Relaxed structures: In6Ga2N5As3

One point defect at a time was put into In6Ga2N5As3: In vacancy (site 3 of 6); O interstitial. The perfect cell has 48 atoms. Its lattice was held, and the atoms relaxed.

In6Ga2N5As3 (P3m1), relaxed in r2SCAN:
{"group": "P3m1", "cell": {"a": 3.729, "c": 24.722}, "sites": [["As", "1a", 0, 0, 0.2604], ["As", "1b", "1/3", "2/3", 0.4179], ["As", "1b", "1/3", "2/3", 0.6684], ["Ga", "1a", 0, 0, 0.1001], ["Ga", "1a", 0, 0, 0.6288], ["In", "1a", 0, 0, 0.3646], ["In", "1a", 0, 0, 0.8882], ["In", "1b", "1/3", "2/3", 0.2066], ["In", "1b", "1/3", "2/3", 0.526], ["In", "1b", "1/3", "2/3", 0.7763], ["In", "1b", "1/3", "2/3", 0.9995], ["N", "1a", 0, 0, 0.0226], ["N", "1a", 0, 0, 0.5492], ["N", "1a", 0, 0, 0.8002], ["N", "1b", "1/3", "2/3", 0.1196], ["N", "1b", "1/3", "2/3", 0.9116]]}

In6Ga2N5As3 (P3m1), relaxed in PBEsol:
{"group": "P3m1", "cell": {"a": 3.703, "c": 24.825}, "sites": [["As", "1a", 0, 0, 0.7396], ["As", "1c", "2/3", "1/3", 0.3306], ["As", "1c", "2/3", "1/3", 0.5814], ["Ga", "1a", 0, 0, 0.3714], ["Ga", "1a", 0, 0, 0.9], ["In", "1a", 0, 0, 0.1119], ["In", "1a", 0, 0, 0.6358], ["In", "1c", "2/3", "1/3", 0.001], ["In", "1c", "2/3", "1/3", 0.2233], ["In", "1c", "2/3", "1/3", 0.4735], ["In", "1c", "2/3", "1/3", 0.7946], ["N", "1a", 0, 0, 0.1996], ["N", "1a", 0, 0, 0.4505], ["N", "1a", 0, 0, 0.9776], ["N", "1c", "2/3", "1/3", 0.0884], ["N", "1c", "2/3", "1/3", 0.8808]]}

A neutral In vacancy (site 3 of 6) in In6Ga2N5As3 (P3m1), 48-atom cell, relaxed in r2SCAN:
{"group": "P31m", "cell": {"a": 6.459, "c": 24.722}, "sites": [["As", "1a", 0, 0, 0.3202], ["As", "1a", 0, 0, 0.5837], ["As", "2b", "1/3", "2/3", 0.3348], ["As", "2b", "1/3", "2/3", 0.5802], ["As", "3c", 0, 0.3352, 0.7387], ["Ga", "3c", 0, 0.3136, 0.3719], ["Ga", "3c", 0, 0.3311, 0.9003], ["In", "1a", 0, 0, 0.0037], ["In", "1a", 0, 0, 0.4758], ["In", "1a", 0, 0, 0.7919], ["In", "2b", "1/3", "2/3", 0.002], ["In", "2b", "1/3", "2/3", 0.2262], ["In", "2b", "1/3", "2/3", 0.4706], ["In", "2b", "1/3", "2/3", 0.7932], ["In", "3c", 0, 0.334, 0.1156], ["In", "3c", 0, 0.3381, 0.6347], ["N", "1a", 0, 0, 0.0903], ["N", "1a", 0, 0, 0.8782], ["N", "2b", "1/3", "2/3", 0.0876], ["N", "2b", "1/3", "2/3", 0.8792], ["N", "3c", 0, 0.3289, 0.4519], ["N", "3c", 0, 0.3314, 0.9766], ["N", "3c", 0, 0.3964, 0.1988]]}

A neutral In vacancy (site 3 of 6) in In6Ga2N5As3 (P3m1), 48-atom cell, relaxed in PBEsol:
{"group": "P31m", "cell": {"a": 6.414, "c": 24.825}, "sites": [["As", "1a", 0, 0, 0.316], ["As", "1a", 0, 0, 0.5842], ["As", "2b", "1/3", "2/3", 0.3341], ["As", "2b", "1/3", "2/3", 0.5784], ["As", "3c", 0, 0.3354, 0.7385], ["Ga", "3c", 0, 0.3082, 0.3713], ["Ga", "3c", 0, 0.3318, 0.9007], ["In", "1a", 0, 0, 0.0043], ["In", "1a", 0, 0, 0.4771], ["In", "1a", 0, 0, 0.7929], ["In", "2b", "1/3", "2/3", 0.0031], ["In", "2b", "1/3", "2/3", 0.2256], ["In", "2b", "1/3", "2/3", 0.4686], ["In", "2b", "1/3", "2/3", 0.7942], ["In", "3c", 0, 0.3331, 0.1164], ["In", "3c", 0, 0.3414, 0.6348], ["N", "1a", 0, 0, 0.0904], ["N", "1a", 0, 0, 0.8786], ["N", "2b", "1/3", "2/3", 0.0884], ["N", "2b", "1/3", "2/3", 0.8797], ["N", "3c", 0, 0.3266, 0.451], ["N", "3c", 0, 0.3318, 0.977], ["N", "3c", 0, 0.3849, 0.1999]]}

A neutral O interstitial in In6Ga2N5As3 (P3m1), 48-atom cell, relaxed in r2SCAN:
49
Lattice="0 6.4591 0 -5.5937 -3.2295 0 0 0 24.7218" pbc="T T T"
In -5.421 1.068 0.048
In -1.669 1.074 0.09
In -3.542 4.276 0.104
N -5.456 1.091 2.228
N -1.718 1.095 2.261
N -3.585 4.313 2.273
In -3.594 0.021 2.733
In -5.456 3.236 2.755
In -1.715 3.247 2.763
N -3.629 0.043 4.901
N -5.492 3.264 4.922
N -1.757 3.27 4.928
In -1.766 1.111 5.434
In -3.627 4.351 5.424
In -5.483 1.112 5.452
As -3.809 -1.973 8.065
As -1.953 1.222 8.072
As -0.055 4.449 8.089
Ga -0.08 0.161 9.006
Ga -1.955 3.388 8.998
Ga -3.797 0.161 9.094
N -1.981 3.405 10.944
N -0.09 0.164 10.956
N -3.82 0.166 11.065
In -3.834 -2.019 11.468
In -0.146 4.484 11.491
In -1.916 1.266 11.571
O -4.016 -1.879 13.591
As -1.619 1.814 14.14
As -0.288 4.774 14.148
In -3.639 0.103 14.414
As -5.145 -2.66 14.802
In -3.184 2.34 16.665
In -1.352 5.018 16.714
As -3.699 -0.339 16.972
As -5.306 3.08 18.588
As -1.514 3.175 18.771
In -3.503 -1.848 19.805
In -1.88 0.766 19.837
In -4.923 0.864 19.938
N -1.637 1.04 22.012
N -3.534 4.273 21.993
N -5.385 1.061 22.081
Ga -5.387 3.226 22.41
Ga -1.673 3.199 22.384
Ga -3.509 -0.053 22.48
N -5.404 3.228 24.328
N -1.69 3.211 24.304
N -3.53 -0.026 24.38

A neutral O interstitial in In6Ga2N5As3 (P3m1), 48-atom cell, relaxed in PBEsol:
49
Lattice="0 6.4138 0 -5.5545 -3.2069 0 0 0 24.8249" pbc="T T T"
In -5.374 1.067 0.066
In -1.647 1.069 0.08
In -3.506 4.251 0.091
N -5.405 1.085 2.24
N -1.693 1.088 2.255
N -3.547 4.284 2.262
In -3.554 0.019 2.75
In -5.403 3.218 2.772
In -1.694 3.225 2.778
N -3.587 0.039 4.92
N -5.436 3.239 4.942
N -1.729 3.246 4.947
In -5.428 1.102 5.483
In -1.737 1.101 5.458
In -3.584 4.318 5.461
As -3.76 -1.961 8.1
As -1.921 1.208 8.089
As -0.029 4.412 8.127
Ga -0.065 0.163 9.082
Ga -1.921 3.351 9.076
Ga -3.74 0.158 9.177
N -0.075 0.168 11.024
N -1.946 3.36 11.014
N -3.758 0.159 11.137
In -3.783 -2.014 11.556
In -0.117 4.448 11.574
In -1.877 1.251 11.703
O -3.968 -1.894 13.675
As -0.401 4.706 14.196
As -1.605 1.85 14.285
In -3.665 0.121 14.466
As -5.105 -2.682 14.899
In -3.246 2.244 16.774
In -1.453 5.081 16.792
As -3.918 -0.415 17.022
As -5.287 3.147 18.606
As -1.491 3.124 18.743
In -3.426 -1.841 19.888
In -1.899 0.765 19.925
In -4.896 0.904 19.952
N -1.615 1.049 22.088
N -5.337 1.052 22.104
N -3.497 4.248 22.069
Ga -3.497 -0.037 22.546
Ga -5.338 3.204 22.472
Ga -1.637 3.179 22.452
N -5.356 3.202 24.4
N -1.66 3.196 24.382
N -3.504 -0.016 24.456
